Relaxed structures from a DFT study of Sn on Al's site in AlSb (F-43m)

They can include metastable forms and reference structures, such as a clean host or a free molecule. Learned potentials proposed many of the starting structures, and made any amorphous part.

A periodic cell (Al26Sb27Sn, charge -1), relaxed in r2SCAN+rVV10:
54
Lattice="9.2372 0 -9.2372 0 9.2372 -9.2372 9.2372 9.2372 0" pbc="T T T"
Al 12.194 12.196 -18.391
Al 15.339 15.348 -18.405
Sb 10.489 10.535 -17.219
Sb 13.775 13.784 -16.94
Sb 16.808 16.839 -16.744
Al 12.178 9.345 -15.533
Al 9.322 12.202 -15.514
Al 15.378 12.332 -15.384
Al 12.339 15.378 -15.371
Al 9.267 6.155 -15.335
Al 6.154 9.285 -15.306
Sb 13.78 10.78 -13.932
Sb 10.77 13.792 -13.93
Sb 10.806 7.743 -13.849
Sb 7.74 10.831 -13.829
Sb 16.945 13.848 -13.837
Sb 13.884 16.934 -13.824
Al 15.35 9.329 -12.362
Al 9.309 15.36 -12.364
Al 9.29 3.127 -12.308
Al 6.193 6.162 -12.284
Al 12.341 6.208 -12.289
Al 3.166 9.284 -12.313
Al 9.254 9.255 -12.3
Al 12.329 12.335 -12.336
Al 6.203 12.357 -12.273
Sb 10.959 16.852 -10.884
Sb 10.804 10.802 -10.761
Sb 16.865 10.937 -10.841
Sb 13.875 13.853 -10.767
Sb 10.826 4.643 -10.748
Sb 7.726 7.713 -10.75
Sb 13.885 7.744 -10.744
Sb 4.648 10.831 -10.734
Sb 7.741 13.896 -10.734
Al 6.163 3.134 -9.181
Al 3.143 6.159 -9.206
Al 9.262 6.163 -9.213
Al 6.177 9.254 -9.22
Al 12.333 9.264 -9.207
Al 9.264 12.328 -9.213
Sb 4.628 7.746 -7.663
Sb 10.806 7.711 -7.67
Sb 7.717 10.8 -7.672
Sb 13.874 10.803 -7.657
Sb 10.8 13.885 -7.677
Sb 7.727 4.646 -7.646
Al 3.113 3.125 -6.124
Al 6.188 6.211 -6.129
Al 9.273 9.264 -6.143
Sb 4.658 4.663 -4.579
Sb 7.735 7.747 -4.589
Sb 10.819 10.803 -4.598
Sn 8.276 8.248 -0.948

A periodic cell (Al26Sb27Sn, atomic moments summing to 0.4 μB), relaxed in r2SCAN+rVV10:
54
Lattice="9.2372 0 -9.2372 0 9.2372 -9.2372 9.2372 9.2372 0" pbc="T T T"
Sb 10.842 10.862 -16.857
Sb 13.837 13.828 -16.939
Sb 16.791 16.842 -16.796
Al 12.305 15.372 -15.399
Sb 10.761 7.685 -13.853
Sb 7.677 10.769 -13.851
Sb 13.842 10.761 -13.86
Sb 10.763 13.836 -13.862
Sb 16.925 13.833 -13.856
Sb 13.842 16.907 -13.858
Al 9.223 9.229 -12.318
Al 6.154 12.314 -12.312
Al 12.305 12.301 -12.319
Al 15.388 15.377 -12.32
Sb 16.829 10.884 -10.869
Sb 10.895 16.852 -10.901
Sb 10.767 4.624 -10.782
Sb 7.683 7.689 -10.785
Sb 13.843 7.686 -10.773
Sb 4.613 10.769 -10.79
Sb 10.764 10.769 -10.78
Sb 13.846 13.842 -10.782
Sb 7.689 13.863 -10.774
Al 6.124 3.092 -9.217
Al 15.36 6.126 -9.237
Al 9.226 6.159 -9.241
Al 6.15 9.23 -9.246
Al 12.301 9.227 -9.239
Al 9.226 12.309 -9.242
Al 12.329 15.369 -9.24
Sn 9.201 18.424 -9.245
Sb 7.684 4.627 -7.701
Sb 4.611 7.69 -7.707
Sb 10.771 7.686 -7.696
Sb 7.69 10.768 -7.704
Sb 13.836 10.768 -7.697
Sb 10.762 13.86 -7.707
Al 6.143 6.151 -6.158
Al 9.229 9.227 -6.165
Al 6.149 12.297 -6.163
Al 12.298 12.31 -6.169
Al 9.197 3.083 -6.146
Al 3.077 9.205 -6.15
Al 15.339 9.238 -6.117
Al 9.23 15.362 -6.135
Sb 4.607 4.606 -4.624
Sb 7.691 7.688 -4.623
Sb 10.772 10.766 -4.628
Al 0.015 3.084 -3.099
Al 3.074 6.147 -3.085
Al 9.225 6.133 -3.1
Al 6.134 9.207 -3.094
Al 12.345 9.234 -3.122
Al 3.079 3.077 -0.03

A periodic cell (Al63Sb64Sn, charge +1), relaxed in r2SCAN+rVV10:
128
Lattice="-12.3163 0 12.3163 0 12.3163 12.3163 -12.3163 12.3163 0" pbc="T T T"
Al -3.111 3.115 0.024
Al -9.21 9.213 0.031
Al -3.102 0.031 3.105
Al -0.027 3.114 3.115
Al -9.232 6.147 3.084
Al -3.085 6.154 3.083
Al -12.282 9.214 3.108
Al -6.153 9.223 3.087
Al -9.202 12.287 3.114
Sb -4.618 4.607 4.619
Sb -7.696 7.686 4.622
Sb -10.768 10.775 4.635
Sb -13.852 13.855 4.632
Al -6.159 0.008 6.158
Al -6.159 6.144 6.158
Al -12.312 6.163 6.156
Al -0.004 6.162 6.161
Al -9.228 9.225 6.166
Al -3.089 9.225 6.151
Al -15.393 9.25 6.168
Al -12.31 12.317 6.169
Al -6.161 12.309 6.158
Al -15.397 15.395 6.166
Al -9.236 15.399 6.168
Sb -7.7 4.608 7.7
Sb -10.776 7.695 7.702
Sb -4.622 7.685 7.694
Sb -13.85 10.783 7.706
Sb -7.698 10.773 7.701
Sb -16.935 13.855 7.703
Sb -10.773 13.857 7.702
Sb -13.852 16.932 7.699
Al -9.213 0.031 9.213
Al -12.289 3.114 9.203
Al -3.084 6.148 9.233
Al -15.395 6.168 9.236
Al -9.233 6.156 9.235
Al -18.47 9.247 9.236
Al -12.312 9.239 9.24
Al -6.163 9.224 9.23
Al -0.036 9.211 9.207
Al -15.394 12.319 9.242
Al -9.237 12.313 9.238
Al -3.114 12.288 9.202
Al -18.472 15.396 9.24
Al -12.317 15.392 9.24
Al -6.165 15.398 9.233
Al -9.245 18.476 9.239
Sb -10.779 4.629 10.78
Sb -13.856 7.704 10.776
Sb -7.7 7.695 10.778
Sb -16.931 10.777 10.779
Sb -10.778 10.78 10.78
Sb -4.633 10.775 10.771
Sb -20.004 13.854 10.784
Sb -13.857 13.858 10.782
Sb -7.7 13.858 10.771
Sb -16.937 16.934 10.782
Sb -10.777 16.932 10.777
Sb -13.857 20.001 10.777
Sn -12.313 0.019 12.317
Al -9.204 3.114 12.293
Al -12.317 6.171 12.316
Al -6.155 6.164 12.317
Al -15.398 9.235 12.319
Al -9.239 9.238 12.314
Al -3.105 9.214 12.284
Al -18.463 12.315 12.322
Al -12.321 12.316 12.318
Al -6.168 12.317 12.311
Al -15.397 15.396 12.32
Al -9.239 15.392 12.315
Al -12.316 18.465 12.318
Al -6.165 18.478 12.315
Sb -4.626 13.854 13.849
Sb -13.853 4.628 13.854
Sb -16.936 7.69 13.855
Sb -10.779 7.703 13.856
Sb -19.999 10.773 13.862
Sb -13.863 10.778 13.855
Sb -7.704 10.781 13.851
Sb -23.007 13.943 13.945
Sb -16.936 13.86 13.863
Sb -10.783 13.857 13.854
Sb -20.006 16.948 13.867
Sb -13.859 16.935 13.858
Sb -7.698 16.93 13.851
Sb -16.938 20.02 13.864
Sb -10.774 20.003 13.858
Sb -13.927 23.02 13.929
Al -9.239 6.17 15.397
Al -12.324 9.238 15.392
Al -6.164 9.249 15.393
Al -15.4 12.314 15.396
Al -9.243 12.319 15.391
Al -18.47 15.4 15.401
Al -12.32 15.394 15.395
Al -6.16 15.396 15.394
Al -15.39 18.481 15.395
Sb -13.858 7.694 16.931
Sb -16.938 10.774 16.934
Sb -10.785 10.78 16.927
Sb -20.008 13.864 16.944
Sb -13.863 13.858 16.932
Sb -7.698 13.855 16.929
Sb -23.085 16.945 16.945
Sb -16.933 16.947 16.934
Sb -10.781 16.931 16.935
Sb -20.013 20.023 16.934
Sb -13.861 20.022 16.944
Sb -16.938 23.096 16.94
Al -9.241 9.248 18.465
Al -12.323 12.318 18.463
Al -15.398 15.399 18.468
Al -9.235 15.395 18.468
Al -18.475 18.484 18.474
Sb -13.863 10.776 19.997
Sb -16.944 13.862 20.004
Sb -10.78 13.854 20.002
Sb -20.014 16.947 20.015
Sb -13.863 16.946 20.005
Sb -23.087 20.019 20.006
Sb -16.935 20.022 20.013
Sb -20.013 23.095 20.007
Sb -13.94 13.94 23.006
Sb -23.021 23.015 23.016
Sb -16.944 16.946 23.083
Sb -20.012 20.017 23.082

A periodic cell (Al63Sb64Sn, charge -1), relaxed in r2SCAN+rVV10:
128
Lattice="-12.3163 0 12.3163 0 12.3163 12.3163 -12.3163 12.3163 0" pbc="T T T"
Al -3.107 3.121 0.036
Al -9.193 9.208 0.028
Al -3.112 0.033 3.128
Al -6.16 3.089 3.08
Al -9.241 6.169 3.077
Al -12.29 9.208 3.124
Sb -4.621 4.631 4.621
Sb -7.701 7.708 4.617
Sb -10.757 10.801 4.598
Sb -13.84 13.885 4.604
Al -0.01 6.112 6.103
Al -9.252 9.248 6.147
Al -12.332 12.306 6.135
Al -6.218 12.315 6.102
Al -9.239 3.09 6.157
Al -3.079 3.078 6.151
Al -6.157 6.175 6.161
Sb -7.697 4.63 7.696
Sb -10.788 7.693 7.683
Sb -4.615 7.715 7.703
Sb -13.866 10.769 7.689
Sb -7.709 10.775 7.69
Sb -10.79 13.847 7.681
Sb -16.947 13.855 7.687
Sb -13.867 16.939 7.693
Al -9.189 0.032 9.206
Al -12.282 3.12 9.211
Al -6.167 3.078 9.24
Al -9.248 6.16 9.237
Al -3.075 6.169 9.243
Al -12.328 9.227 9.229
Al -6.161 9.255 9.242
Al -15.408 12.311 9.227
Al -9.249 12.316 9.227
Al -12.324 15.39 9.222
Al -6.171 15.384 9.22
Al -9.246 18.463 9.217
Sb -10.748 4.607 10.792
Sb -13.863 7.683 10.771
Sb -7.705 7.703 10.765
Sb -16.945 10.769 10.769
Sb -10.786 10.77 10.768
Sb -4.615 10.788 10.78
Sb -20.03 13.885 10.795
Sb -13.868 13.854 10.766
Sb -7.711 13.854 10.773
Sb -16.942 16.94 10.767
Sb -10.785 16.929 10.765
Sb -13.853 20.027 10.78
Sn -0.963 11.349 11.356
Al -12.327 6.132 12.306
Al -6.218 6.111 12.308
Al -15.405 9.227 12.307
Al -9.25 9.229 12.314
Al -18.499 12.305 12.302
Al -12.329 12.311 12.306
Al -6.174 12.308 12.31
Al -15.412 15.39 12.31
Al -9.246 15.397 12.311
Al -12.33 18.464 12.304
Al -6.167 18.464 12.305
Al -21.668 15.286 12.409
Al -15.439 21.52 12.365
Sb -23.329 13.624 13.621
Sb -16.95 7.693 13.848
Sb -10.788 7.681 13.846
Sb -13.866 10.77 13.848
Sb -16.952 13.846 13.844
Sb -10.787 13.851 13.846
Sb -20.066 16.886 13.834
Sb -13.868 16.929 13.849
Sb -17 19.952 13.846
Sb -10.789 20.006 13.845
Sb -13.841 4.608 13.885
Sb -20.034 10.8 13.878
Sb -7.71 10.771 13.855
Sb -4.637 13.853 13.855
Sb -7.709 16.936 13.856
Sb -13.949 23.005 14.026
Al -21.67 12.412 15.28
Al -24.542 15.286 15.283
Al -15.395 6.161 15.387
Al -18.485 9.248 15.384
Al -12.32 9.229 15.385
Al -6.171 9.218 15.388
Al -15.406 12.316 15.385
Al -9.241 12.319 15.393
Al -18.502 15.386 15.383
Al -12.322 15.396 15.389
Al -21.565 18.447 15.386
Al -15.417 18.463 15.386
Sb -13.868 7.705 16.931
Sb -16.945 10.777 16.927
Sb -10.778 10.77 16.924
Sb -20.069 13.84 16.88
Sb -13.861 13.853 16.923
Sb -7.703 13.865 16.933
Sb -23.117 16.886 16.886
Sb -16.948 16.92 16.922
Sb -10.779 16.938 16.924
Sb -20.026 19.997 16.924
Sb -13.869 19.991 16.934
Sb -16.957 23.081 16.937
Al -21.567 15.387 18.448
Al -9.246 9.217 18.463
Al -15.393 9.256 18.474
Al -12.324 12.308 18.46
Al -6.169 12.307 18.467
Al -15.414 15.383 18.463
Al -18.484 18.459 18.465
Al -12.331 18.464 18.468
Al -15.404 21.542 18.469
Sb -13.853 10.788 20.02
Sb -17.001 13.847 19.95
Sb -10.779 13.853 19.997
Sb -20.027 16.919 20.001
Sb -13.865 16.925 19.995
Sb -23.103 19.953 19.952
Sb -16.942 19.997 20.007
Sb -20.013 23.079 19.994
Al -15.434 12.373 21.516
Al -15.401 18.457 21.549
Al -24.585 21.521 21.514
Al -18.48 21.541 21.546
Sb -13.94 14.021 23.011
Sb -22.924 23.008 23.004
Sb -16.956 16.927 23.086
Sb -20.015 19.991 23.082

A periodic cell (Al63Sb64Sn, atomic moments summing to 0.4 μB), relaxed in r2SCAN+rVV10:
128
Lattice="-12.3163 0 12.3163 0 12.3163 12.3163 -12.3163 12.3163 0" pbc="T T T"
Al -3.103 3.103 0.016
Al -6.154 6.154 0.001
Al -3.121 0.014 3.117
Al -6.163 3.092 3.082
Al -0.02 3.101 3.1
Al -9.239 6.174 3.077
Al -12.312 9.209 3.117
Al -9.219 12.301 3.098
Sb -4.622 4.633 4.62
Sb -7.698 7.713 4.619
Sb -10.781 10.778 4.625
Sb -13.864 13.859 4.626
Al -6.161 0.004 6.158
Al -9.236 3.093 6.157
Al -3.083 3.092 6.161
Al -12.316 6.154 6.165
Al -6.157 6.176 6.159
Al -0.001 6.154 6.153
Al -9.24 9.241 6.165
Al -12.323 12.316 6.162
Al -6.16 12.31 6.162
Al -9.243 15.382 6.157
Sb -7.695 4.635 7.696
Sb -10.78 7.702 7.699
Sb -4.616 7.714 7.703
Sb -13.862 10.776 7.698
Sb -7.7 10.775 7.705
Sb -16.939 13.867 7.695
Sb -10.785 13.853 7.703
Sb -13.86 16.944 7.703
Al -9.199 0.014 9.197
Al -12.3 3.103 9.213
Al -6.156 3.093 9.235
Al -9.236 6.169 9.238
Al -3.078 6.171 9.242
Al -12.323 9.237 9.239
Al -6.16 9.242 9.247
Al -15.4 12.322 9.234
Al -9.243 12.314 9.242
Al -3.098 12.304 9.22
Al -12.319 15.401 9.239
Al -6.16 15.383 9.24
Al -9.236 18.466 9.236
Sb -10.776 4.628 10.773
Sb -13.861 7.695 10.775
Sb -7.698 7.701 10.783
Sb -16.937 10.777 10.77
Sb -10.784 10.775 10.781
Sb -4.619 10.779 10.786
Sb -20.008 13.861 10.77
Sb -13.861 13.861 10.775
Sb -7.706 13.854 10.783
Sb -16.933 16.946 10.777
Sb -10.782 16.94 10.781
Sb -13.854 20.027 10.781
Al -9.22 3.098 12.299
Al -12.318 6.162 12.315
Al -6.167 6.153 12.32
Al -21.519 9.212 12.32
Al -15.398 9.239 12.312
Al -9.241 9.237 12.321
Al -3.114 9.207 12.317
Al -18.471 12.319 12.309
Al -12.32 12.322 12.317
Al -6.165 12.317 12.322
Al -15.395 15.404 12.316
Al -9.242 15.4 12.32
Al -12.317 18.484 12.318
Sn -12.329 24.601 12.316
Sb -16.933 13.856 13.849
Sb -13.861 4.629 13.858
Sb -16.938 7.704 13.854
Sb -10.779 7.695 13.86
Sb -20.009 10.781 13.85
Sb -13.859 10.778 13.852
Sb -7.7 10.776 13.861
Sb -10.781 13.86 13.859
Sb -4.629 13.861 13.86
Sb -20.008 16.927 13.855
Sb -13.853 16.942 13.855
Sb -7.704 16.944 13.857
Sb -16.95 19.994 13.863
Sb -10.78 20.028 13.853
Sb -22.999 13.954 13.952
Sb -13.985 22.974 13.989
Al -15.398 6.17 15.397
Al -18.471 9.246 15.395
Al -12.319 9.239 15.395
Al -15.396 12.319 15.393
Al -9.237 12.321 15.398
Al -18.479 15.38 15.395
Al -12.316 15.403 15.397
Al -21.557 18.463 15.391
Al -15.398 18.466 15.401
Al -18.482 21.545 15.399
Sb -13.856 7.703 16.938
Sb -16.931 10.78 16.936
Sb -10.774 10.774 16.933
Sb -20.01 13.844 16.944
Sb -13.851 13.854 16.93
Sb -7.699 13.868 16.937
Sb -23.095 16.933 16.942
Sb -16.934 16.915 16.932
Sb -10.773 16.946 16.931
Sb -20.013 19.994 16.936
Sb -13.859 19.996 16.951
Sb -16.952 23.083 16.951
Al -15.391 9.245 18.476
Al -12.311 12.316 18.469
Al -15.394 15.383 18.477
Al -18.476 18.452 18.474
Al -21.552 21.543 18.467
Al -15.399 21.544 18.48
Sb -13.848 10.781 20.014
Sb -16.941 13.847 20.01
Sb -10.772 13.86 20.005
Sb -20.019 16.917 20.016
Sb -13.857 16.934 20.006
Sb -23.09 19.998 20.002
Sb -16.937 19.996 20.01
Sb -19.999 23.081 19.997
Al -12.319 9.212 21.524
Al -18.469 21.543 21.55
Al -15.395 18.464 21.555
Sb -13.955 13.963 22.993
Sb -22.966 22.984 22.969
Sb -16.946 16.933 23.092
Sb -20.002 19.996 23.089

A periodic cell (Al26Sb27Sn, charge -1), relaxed in r2SCAN+rVV10:
54
Lattice="9.2372 0 -9.2372 0 9.2372 -9.2372 9.2372 9.2372 0" pbc="T T T"
Al 12.305 12.33 -18.381
Al 15.474 15.495 -18.338
Sb 17.115 17.155 -17.098
Sb 13.871 13.899 -16.917
Sb 10.778 10.815 -16.755
Al 18.336 15.482 -15.458
Al 15.461 18.379 -15.462
Al 15.362 12.33 -15.362
Al 12.3 15.377 -15.367
Al 12.295 9.183 -15.337
Sb 16.912 13.891 -13.858
Sb 13.894 16.92 -13.893
Sb 10.727 7.651 -13.832
Sb 7.621 10.751 -13.814
Sb 13.831 10.764 -13.838
Sb 10.743 13.832 -13.837
Al 12.266 6.142 -12.264
Al 9.207 9.223 -12.305
Al 15.333 9.189 -12.299
Al 6.121 12.305 -12.26
Al 12.281 12.289 -12.288
Al 18.382 12.317 -12.294
Al 9.18 15.343 -12.308
Al 15.356 15.371 -12.296
Al 12.341 18.415 -12.343
Sb 10.859 16.762 -10.851
Sb 7.661 7.683 -10.757
Sb 16.747 10.815 -10.772
Sb 10.727 4.602 -10.729
Sb 13.834 7.654 -10.728
Sb 4.577 10.764 -10.739
Sb 10.74 10.755 -10.748
Sb 13.823 13.825 -10.739
Sb 7.645 13.862 -10.72
Al 9.199 6.154 -9.206
Al 6.136 9.234 -9.218
Al 12.3 9.224 -9.214
Al 9.211 12.314 -9.214
Al 12.302 15.333 -9.17
Al 15.307 12.31 -9.146
Sb 7.653 4.616 -7.658
Sb 4.596 7.686 -7.676
Sb 10.753 7.683 -7.669
Sb 7.662 10.779 -7.665
Sb 13.806 10.746 -7.62
Sb 10.713 13.855 -7.637
Al 9.15 3.073 -6.082
Al 6.113 6.144 -6.112
Al 9.216 9.233 -6.141
Al 12.257 12.301 -6.117
Sb 4.572 4.603 -4.573
Sb 7.675 7.69 -4.596
Sb 10.734 10.761 -4.577
Sn 0.964 0.961 -0.968

A periodic cell (Al26Sb27Sn, charge -1), relaxed in r2SCAN+rVV10:
54
Lattice="9.2372 0 -9.2372 0 9.2372 -9.2372 9.2372 9.2372 0" pbc="T T T"
Al 15.381 15.398 -18.401
Sb 10.579 10.727 -17.125
Sb 13.821 13.802 -16.946
Sb 16.861 16.922 -16.814
Al 12.17 9.271 -15.537
Al 9.244 6.184 -15.412
Al 12.33 15.362 -15.381
Al 6.152 9.2 -15.284
Sb 13.735 10.755 -13.977
Sb 10.778 7.72 -13.865
Sb 10.764 13.812 -13.882
Sb 16.991 13.851 -13.916
Sb 7.702 10.806 -13.821
Sb 13.902 16.841 -13.81
Al 15.338 9.302 -12.369
Al 12.359 6.237 -12.302
Al 3.194 9.199 -12.32
Al 9.243 9.239 -12.304
Al 12.322 12.306 -12.321
Al 6.204 12.381 -12.273
Al 15.441 15.276 -12.278
Al 9.313 15.41 -12.321
Sb 16.432 11.444 -11.27
Sb 10.814 4.679 -10.789
Sb 7.696 7.684 -10.782
Sb 4.657 10.808 -10.773
Sb 10.785 10.78 -10.754
Sb 10.902 16.931 -10.837
Sb 13.91 7.751 -10.736
Sb 7.741 13.931 -10.734
Sb 13.801 13.86 -10.726
Sn 17.976 9.286 -9.726
Al 3.073 6.19 -9.23
Al 9.248 6.175 -9.229
Al 6.175 9.24 -9.235
Al 12.338 9.264 -9.197
Al 9.261 12.341 -9.216
Al 6.085 3.145 -9.116
Sb 7.687 4.687 -7.659
Sb 4.614 7.731 -7.692
Sb 10.801 7.697 -7.676
Sb 7.725 10.778 -7.692
Sb 10.801 13.889 -7.68
Sb 13.872 10.76 -7.599
Al 9.22 3.053 -6.206
Al 6.154 12.3 -6.156
Al 3.11 3.117 -6.127
Al 6.175 6.246 -6.112
Al 9.282 9.264 -6.136
Sb 4.652 4.671 -4.589
Sb 7.74 7.758 -4.559
Sb 10.879 10.759 -4.599
Al 0.114 3.135 -3.15
Al 3.024 3.043 -0.017

A periodic cell (Al26Sb27Sn, charge -1), relaxed in r2SCAN+rVV10:
54
Lattice="9.2372 0 -9.2372 0 9.2372 -9.2372 9.2372 9.2372 0" pbc="T T T"
Sn 9.678 9.441 -18.033
Sb 13.919 13.86 -17.003
Sb 16.872 16.928 -16.898
Sb 11.378 11.495 -16.336
Al 12.269 15.256 -15.437
Al 18.418 15.386 -15.398
Al 12.371 9.261 -15.343
Sb 10.742 7.723 -13.905
Sb 7.597 10.734 -13.877
Sb 16.933 13.81 -13.854
Sb 13.802 16.829 -13.909
Sb 10.701 13.856 -13.791
Sb 13.962 10.735 -13.749
Al 12.302 6.211 -12.352
Al 9.195 9.239 -12.341
Al 12.304 12.285 -12.336
Al 15.375 15.351 -12.336
Al 15.509 9.248 -12.202
Sb 4.601 10.736 -10.874
Sb 10.784 4.653 -10.817
Sb 7.672 7.674 -10.801
Sb 13.863 7.707 -10.782
Sb 10.748 10.76 -10.789
Sb 13.857 13.804 -10.783
Sb 7.673 13.859 -10.798
Sb 10.82 16.925 -10.837
Sb 17.056 10.768 -10.657
Al 6.136 9.24 -9.276
Al 9.215 12.319 -9.257
Al 12.319 15.381 -9.293
Al 9.224 6.149 -9.249
Al 12.297 9.221 -9.246
Al 15.41 12.289 -9.234
Sb 7.654 4.65 -7.693
Sb 4.574 7.72 -7.732
Sb 10.774 7.666 -7.698
Sb 7.686 10.761 -7.72
Sb 13.824 10.775 -7.704
Sb 10.746 13.885 -7.728
Al 6.122 6.208 -6.17
Al 9.227 9.22 -6.172
Al 15.305 9.165 -6.169
Al 6.14 12.29 -6.165
Al 12.285 12.338 -6.187
Al 9.12 3.107 -6.094
Sb 4.59 4.646 -4.645
Sb 7.691 7.704 -4.607
Sb 10.771 10.774 -4.647
Al 12.309 9.167 -3.165
Al 6.126 3.087 -3.112
Al 9.243 12.293 -3.063
Al 9.22 6.183 -3.042
Al 3.147 3.11 -0.115
Al 6.19 6.183 -0.016

A periodic cell (Al26Sb27Sn, charge +1), relaxed in r2SCAN+rVV10:
54
Lattice="9.2372 0 -9.2372 0 9.2372 -9.2372 9.2372 9.2372 0" pbc="T T T"
Sb 13.845 13.859 -16.916
Sb 16.866 16.855 -16.869
Sb 10.861 10.865 -16.833
Al 15.391 12.316 -15.39
Sb 10.781 13.854 -13.854
Sb 10.762 7.709 -13.835
Sb 7.687 10.783 -13.839
Sb 13.844 10.793 -13.845
Sb 16.916 13.86 -13.845
Sb 13.848 16.937 -13.847
Al 6.154 6.17 -12.302
Al 12.311 6.168 -12.311
Al 9.226 9.246 -12.299
Al 12.302 12.315 -12.298
Sb 16.839 10.853 -10.858
Sb 10.767 4.642 -10.768
Sb 7.688 7.71 -10.767
Sb 13.834 7.71 -10.762
Sb 4.62 10.788 -10.772
Sb 10.763 10.784 -10.762
Sb 7.694 13.859 -10.762
Sb 13.855 13.853 -10.775
Sb 10.826 16.855 -10.832
Sn 9.234 0.022 -9.225
Al 6.133 3.103 -9.193
Al 3.105 6.133 -9.201
Al 9.231 6.179 -9.23
Al 12.3 9.247 -9.223
Al 6.159 9.251 -9.232
Al 9.229 12.317 -9.226
Sb 7.692 4.644 -7.692
Sb 4.624 7.71 -7.697
Sb 10.768 7.71 -7.686
Sb 7.691 10.787 -7.689
Sb 13.837 10.786 -7.684
Sb 10.763 13.862 -7.694
Al 12.305 6.171 -6.153
Al 9.234 9.251 -6.156
Al 6.131 0.028 -6.131
Al 3.071 3.1 -6.145
Al 9.193 3.108 -6.129
Al 0.02 6.136 -6.118
Al 6.15 6.171 -6.146
Al 3.1 9.206 -6.122
Sb 4.612 4.636 -4.611
Sb 7.699 7.712 -4.621
Sb 10.77 10.788 -4.615
Al 3.092 0.029 -3.09
Al 0.021 3.109 -3.089
Al 6.15 3.099 -3.074
Al 9.199 6.13 -3.105
Al 6.12 9.206 -3.099
Al 3.093 3.11 -0.025
Al 6.116 6.134 -0.022

A periodic cell (Al26Sb27Sn, charge -1), relaxed in HSE06:
54
Lattice="9.2372 0 -9.2372 0 9.2372 -9.2372 9.2372 9.2372 0" pbc="T T T"
Al 12.194 12.191 -18.371
Al 15.347 15.355 -18.4
Sb 10.483 10.528 -17.226
Sb 13.78 13.789 -16.941
Sb 16.816 16.851 -16.747
Al 12.176 9.366 -15.536
Al 9.342 12.196 -15.514
Al 15.376 12.329 -15.386
Al 12.338 15.378 -15.374
Al 9.264 6.157 -15.337
Al 6.153 9.283 -15.307
Sb 10.817 7.745 -13.863
Sb 13.785 10.778 -13.925
Sb 10.771 13.797 -13.926
Sb 7.742 10.833 -13.839
Sb 16.945 13.848 -13.84
Sb 13.882 16.934 -13.826
Al 15.359 9.334 -12.353
Al 9.313 15.364 -12.356
Al 9.288 3.128 -12.307
Al 6.192 6.162 -12.285
Al 12.332 6.204 -12.285
Al 3.164 9.282 -12.315
Al 9.256 9.251 -12.31
Al 6.196 12.348 -12.278
Al 12.327 12.333 -12.336
Sb 10.958 16.86 -10.881
Sb 7.724 7.719 -10.751
Sb 10.798 10.799 -10.763
Sb 16.874 10.937 -10.833
Sb 13.873 13.853 -10.767
Sb 10.826 4.63 -10.736
Sb 13.892 7.739 -10.748
Sb 4.638 10.832 -10.731
Sb 7.731 13.9 -10.743
Al 6.164 3.132 -9.184
Al 3.139 6.159 -9.208
Al 9.259 6.161 -9.216
Al 6.166 9.251 -9.217
Al 12.333 9.258 -9.213
Al 9.259 12.333 -9.218
Sb 4.614 7.747 -7.656
Sb 10.803 7.711 -7.674
Sb 7.715 10.799 -7.677
Sb 13.874 10.8 -7.662
Sb 10.8 13.884 -7.675
Sb 7.738 4.632 -7.646
Al 3.113 3.119 -6.124
Al 6.191 6.207 -6.139
Al 9.265 9.258 -6.142
Sb 4.655 4.668 -4.582
Sb 7.729 7.742 -4.581
Sb 10.813 10.799 -4.598
Sn 8.3 8.271 -0.926

A periodic cell (Al26Sb27Sn, net moment 1 μB), relaxed in HSE06:
54
Lattice="9.2372 0 -9.2372 0 9.2372 -9.2372 9.2372 9.2372 0" pbc="T T T"
Sb 10.836 10.851 -16.876
Sb 13.843 13.838 -16.946
Sb 16.792 16.85 -16.796
Al 12.307 15.373 -15.4
Sb 10.763 7.692 -13.857
Sb 7.684 10.772 -13.852
Sb 13.844 10.757 -13.867
Sb 10.76 13.836 -13.866
Sb 16.928 13.839 -13.865
Sb 13.848 16.911 -13.864
Al 9.225 9.23 -12.318
Al 12.308 12.301 -12.328
Al 15.387 15.375 -12.325
Sb 16.841 10.88 -10.868
Sb 10.915 16.848 -10.919
Sb 10.771 4.624 -10.785
Sb 7.684 7.685 -10.789
Sb 13.844 7.695 -10.774
Sb 4.62 10.772 -10.79
Sb 10.769 10.772 -10.786
Sb 13.847 13.838 -10.784
Sb 7.698 13.865 -10.774
Sn 9.211 18.41 -9.264
Al 15.368 6.137 -9.24
Al 9.229 6.157 -9.244
Al 6.155 9.23 -9.249
Al 12.301 9.232 -9.239
Al 9.229 12.307 -9.244
Al 15.367 12.327 -9.223
Al 12.333 15.371 -9.247
Sb 7.687 4.625 -7.704
Sb 4.617 7.69 -7.712
Sb 10.774 7.685 -7.699
Sb 7.688 10.771 -7.705
Sb 13.839 10.771 -7.699
Sb 10.762 13.863 -7.714
Al 9.205 3.08 -6.154
Al 6.148 6.153 -6.16
Al 3.078 9.207 -6.16
Al 9.233 9.231 -6.171
Al 6.146 12.301 -6.166
Al 12.3 12.316 -6.173
Al 15.345 9.241 -6.119
Al 9.23 15.372 -6.142
Sb 4.609 4.61 -4.626
Sb 7.698 7.695 -4.629
Sb 10.774 10.77 -4.633
Al 6.158 3.083 -3.077
Al 9.231 6.138 -3.104
Al 3.077 6.154 -3.087
Al 6.139 9.212 -3.096
Al 12.354 9.239 -3.129
Al 9.25 12.327 -3.106
Al 3.084 3.082 -0.029
